Relaxed structures: Hf2ZrTiS4Se4

In Hf2ZrTiS4Se4, every Hf atom was replaced by Nb, Sn or Pt. Each began in the structure of Hf2ZrTiS4Se4, and the atoms and the lattice relaxed within its symmetry.

Hf2ZrTiS4Se4 (C2/m), relaxed in LDA (VASP):
{"group": "C2/m", "cell": {"a": 11.621, "b": 7.133, "c": 8.403, "beta": 132.65}, "sites": [["Hf", "4f", 0.25, 0.25, 0.5], ["S", "4i", 0.2103, 0, 0.6684], ["S", "4i", 0.2214, 0.5, 0.682], ["Se", "8j", 0.0536, 0.2408, 0.8328], ["Ti", "2a", 0, 0, 0], ["Zr", "2b", 0, 0.5, 0]]}

Hf2ZrTiS4Se4 (C2/m), relaxed in BEEF-vdW (VASP):
{"group": "C2/m", "cell": {"a": 12.73, "b": 7.348, "c": 8.988, "beta": 133.95}, "sites": [["Hf", "4e", 0.25, 0.25, 0], ["S", "4i", 0.2242, 0, 0.7797], ["S", "4i", 0.2338, 0.5, 0.7867], ["Se", "8j", 0.0403, 0.2416, 0.2479], ["Ti", "2a", 0, 0, 0], ["Zr", "2b", 0, 0.5, 0]]}

Hf2ZrTiS4Se4 (C2/m), relaxed in r2SCAN+D3(BJ)-ATM (our DFT code):
{"group": "C2/m", "cell": {"a": 12.141, "b": 7.306, "c": 8.672, "beta": 133.18}, "sites": [["Hf", "4f", 0.25, 0.25, 0.5], ["S", "4i", 0.2176, 0, 0.669], ["S", "4i", 0.2276, 0.5, 0.6818], ["Se", "8j", 0.0463, 0.2412, 0.8324], ["Ti", "2a", 0, 0, 0], ["Zr", "2b", 0, 0.5, 0]]}

Hf2ZrTiS4Se4 (C2/m), relaxed in optB88-vdW (CP2K):
{"group": "C2/m", "cell": {"a": 12.124, "b": 7.321, "c": 8.652, "beta": 132.9}, "sites": [["Hf", "4f", 0.25, 0.25, 0.5], ["S", "4i", 0.2163, 0, 0.6695], ["S", "4i", 0.2264, 0.5, 0.6821], ["Se", "8j", 0.0477, 0.2417, 0.83], ["Ti", "2a", 0, 0, 0], ["Zr", "2b", 0, 0.5, 0]]}

Nb2ZrTiS4Se4 (C2/m), relaxed in rVV10 (our DFT code):
{"group": "C2/m", "cell": {"a": 12.147, "b": 7.082, "c": 8.561, "beta": 134.04}, "sites": [["Nb", "4f", 0.25, 0.25, 0.5], ["S", "4i", 0.2094, 0, 0.6643], ["S", "4i", 0.2197, 0.5, 0.6764], ["Se", "8j", 0.05, 0.2417, 0.8253], ["Ti", "2a", 0, 0, 0], ["Zr", "2b", 0, 0.5, 0]]}

Nb2ZrTiS4Se4 (C2/m), relaxed in r2SCAN+D3(BJ)-ATM (our DFT code):
{"group": "C2/m", "cell": {"a": 12.173, "b": 7.011, "c": 8.543, "beta": 134.48}, "sites": [["Nb", "4f", 0.25, 0.25, 0.5], ["S", "4i", 0.2108, 0, 0.6631], ["S", "4i", 0.2212, 0.5, 0.6755], ["Se", "8j", 0.0473, 0.2414, 0.826], ["Ti", "2a", 0, 0, 0], ["Zr", "2b", 0, 0.5, 0]]}

Nb2ZrTiS4Se4 (C2/m), relaxed in HSE06+D3(BJ) (our DFT code):
{"group": "C2/m", "cell": {"a": 11.605, "b": 6.857, "c": 8.256, "beta": 133.79}, "sites": [["Nb", "4f", 0.25, 0.25, 0.5], ["S", "4i", 0.2031, 0, 0.6624], ["S", "4i", 0.2142, 0.5, 0.6759], ["Se", "8j", 0.0543, 0.2409, 0.826], ["Ti", "2a", 0, 0, 0], ["Zr", "2b", 0, 0.5, 0]]}

Nb2ZrTiS4Se4 (C2/m), relaxed in optB88-vdW (CP2K):
{"group": "C2/m", "cell": {"a": 12.234, "b": 7.05, "c": 8.56, "beta": 134.32}, "sites": [["Nb", "4f", 0.25, 0.25, 0.5], ["S", "4i", 0.2105, 0, 0.6652], ["S", "4i", 0.221, 0.5, 0.6774], ["Se", "8j", 0.0485, 0.2416, 0.8249], ["Ti", "2a", 0, 0, 0], ["Zr", "2b", 0, 0.5, 0]]}

Sn2ZrTiS4Se4 (C2/m), relaxed in rVV10 (our DFT code):
{"group": "C2/m", "cell": {"a": 11.932, "b": 7.444, "c": 8.726, "beta": 131.14}, "sites": [["S", "4i", 0.2177, 0, 0.6812], ["S", "4i", 0.23, 0.5, 0.6946], ["Se", "8j", 0.0537, 0.2414, 0.8358], ["Sn", "4f", 0.25, 0.25, 0.5], ["Ti", "2a", 0, 0, 0], ["Zr", "2b", 0, 0.5, 0]]}

Sn2ZrTiS4Se4 (C2/m), relaxed in r2SCAN+D3(BJ)-ATM (our DFT code):
{"group": "C2/m", "cell": {"a": 12.243, "b": 7.321, "c": 8.74, "beta": 132.73}, "sites": [["S", "4i", 0.218, 0, 0.6723], ["S", "4i", 0.2295, 0.5, 0.6854], ["Se", "8j", 0.0479, 0.241, 0.8351], ["Sn", "4f", 0.25, 0.25, 0.5], ["Ti", "2a", 0, 0, 0], ["Zr", "2b", 0, 0.5, 0]]}

Sn2ZrTiS4Se4 (C2/m), relaxed in HSE06+D3(BJ) (our DFT code):
{"group": "C2/m", "cell": {"a": 11.658, "b": 7.254, "c": 8.444, "beta": 131.7}, "sites": [["S", "4i", 0.2116, 0, 0.6707], ["S", "4i", 0.2234, 0.5, 0.6847], ["Se", "8j", 0.0541, 0.2407, 0.8354], ["Sn", "4f", 0.25, 0.25, 0.5], ["Ti", "2a", 0, 0, 0], ["Zr", "2b", 0, 0.5, 0]]}

Sn2ZrTiS4Se4 (C2/m), relaxed in optB88-vdW (CP2K):
{"group": "C2/m", "cell": {"a": 12.013, "b": 7.444, "c": 8.735, "beta": 131.39}, "sites": [["S", "4i", 0.2185, 0, 0.6826], ["S", "4i", 0.2311, 0.5, 0.6962], ["Se", "8j", 0.0527, 0.2414, 0.8365], ["Sn", "4f", 0.25, 0.25, 0.5], ["Ti", "2a", 0, 0, 0], ["Zr", "2b", 0, 0.5, 0]]}

Pt2ZrTiS4Se4 (C2/m), unstable to distortion according to a learned potential, relaxed in rVV10 (our DFT code):
{"group": "C2/m", "cell": {"a": 11.663, "b": 7.354, "c": 8.349, "beta": 133.28}, "sites": [["Pt", "4f", 0.25, 0.25, 0.5], ["S", "4i", 0.2046, 0, 0.6462], ["S", "4i", 0.2188, 0.5, 0.6613], ["Se", "8j", 0.056, 0.2409, 0.8309], ["Ti", "2a", 0, 0, 0], ["Zr", "2b", 0, 0.5, 0]]}

Pt2ZrTiS4Se4 (C2/m), unstable to distortion according to a learned potential, relaxed in LDA (VASP):
{"group": "C2/m", "cell": {"a": 11.155, "b": 7.169, "c": 7.949, "beta": 132.98}, "sites": [["Pt", "4f", 0.25, 0.25, 0.5], ["S", "4i", 0.1981, 0, 0.6434], ["S", "4i", 0.2132, 0.5, 0.6589], ["Se", "8j", 0.0619, 0.2401, 0.8311], ["Ti", "2a", 0, 0, 0], ["Zr", "2b", 0, 0.5, 0]]}

Pt2ZrTiS4Se4 (C2/m), unstable to distortion according to a learned potential, relaxed in BEEF-vdW (VASP):
{"group": "C2/m", "cell": {"a": 12.113, "b": 7.306, "c": 8.734, "beta": 133.61}, "sites": [["Pt", "4e", 0.25, 0.25, 0], ["S", "4i", 0.0698, 0, 0.7953], ["S", "4i", 0.0714, 0.5, 0.7831], ["Se", "8j", 0.211, 0.2409, 0.2575], ["Ti", "2a", 0, 0, 0], ["Zr", "2b", 0, 0.5, 0]]}

Pt2ZrTiS4Se4 (C2/m), unstable to distortion according to a learned potential, relaxed in HSE06+D3(BJ) (our DFT code):
{"group": "C2/m", "cell": {"a": 11.232, "b": 7.151, "c": 8.017, "beta": 132.98}, "sites": [["Pt", "4f", 0.25, 0.25, 0.5], ["S", "4i", 0.2009, 0, 0.6443], ["S", "4i", 0.215, 0.5, 0.6595], ["Se", "8j", 0.0566, 0.2402, 0.827], ["Ti", "2a", 0, 0, 0], ["Zr", "2b", 0, 0.5, 0]]}

Pt2ZrTiS4Se4 (C2/m), unstable to distortion according to a learned potential, relaxed in optB88-vdW (CP2K):
{"group": "C2/m", "cell": {"a": 11.835, "b": 7.312, "c": 8.352, "beta": 133.84}, "sites": [["Pt", "4f", 0.25, 0.25, 0.5], ["S", "4i", 0.2056, 0, 0.6462], ["S", "4i", 0.2199, 0.5, 0.6614], ["Se", "8j", 0.0532, 0.2408, 0.8296], ["Ti", "2a", 0, 0, 0], ["Zr", "2b", 0, 0.5, 0]]}

Pt2ZrTiS4Se4 (C2/m), held on the lattice of Hf2ZrTiS4Se4, relaxed in r2SCAN+D3(BJ) (our DFT code):
{"group": "C2/m", "cell": {"a": 12.053, "b": 7.299, "c": 8.639, "beta": 133.01}, "sites": [["Pt", "4f", 0.25, 0.25, 0.5], ["S", "4i", 0.2164, 0, 0.6491], ["S", "4i", 0.2298, 0.5, 0.6637], ["Se", "8j", 0.0386, 0.2408, 0.8199], ["Ti", "2a", 0, 0, 0], ["Zr", "2b", 0, 0.5, 0]]}

Pt2ZrTiS4Se4 (C2/m), held on the lattice of Hf2ZrTiS4Se4, relaxed in rVV10 (our DFT code):
{"group": "C2/m", "cell": {"a": 12.05, "b": 7.377, "c": 8.676, "beta": 132.62}, "sites": [["Pt", "4f", 0.25, 0.25, 0.5], ["S", "4i", 0.2152, 0, 0.6522], ["S", "4i", 0.229, 0.5, 0.6669], ["Se", "8j", 0.044, 0.241, 0.8227], ["Ti", "2a", 0, 0, 0], ["Zr", "2b", 0, 0.5, 0]]}

Pt2ZrTiS4Se4 (C2/m), held on the lattice of Hf2ZrTiS4Se4, relaxed in HSE06+D3(BJ) (our DFT code):
{"group": "C2/m", "cell": {"a": 11.628, "b": 7.207, "c": 8.436, "beta": 132.34}, "sites": [["Pt", "4f", 0.25, 0.25, 0.5], ["S", "4i", 0.2121, 0, 0.6486], ["S", "4i", 0.2259, 0.5, 0.6636], ["Se", "8j", 0.0434, 0.2404, 0.8197], ["Ti", "2a", 0, 0, 0], ["Zr", "2b", 0, 0.5, 0]]}

Pt2ZrTiS4Se4 (C2/m), held on the lattice of Hf2ZrTiS4Se4, relaxed in optB88-vdW (CP2K):
{"group": "C2/m", "cell": {"a": 12.122, "b": 7.324, "c": 8.655, "beta": 132.91}, "sites": [["Pt", "4f", 0.25, 0.25, 0.5], ["S", "4i", 0.2152, 0, 0.6522], ["S", "4i", 0.2292, 0.5, 0.6671], ["Se", "8j", 0.0424, 0.241, 0.8215], ["Ti", "2a", 0, 0, 0], ["Zr", "2b", 0, 0.5, 0]]}
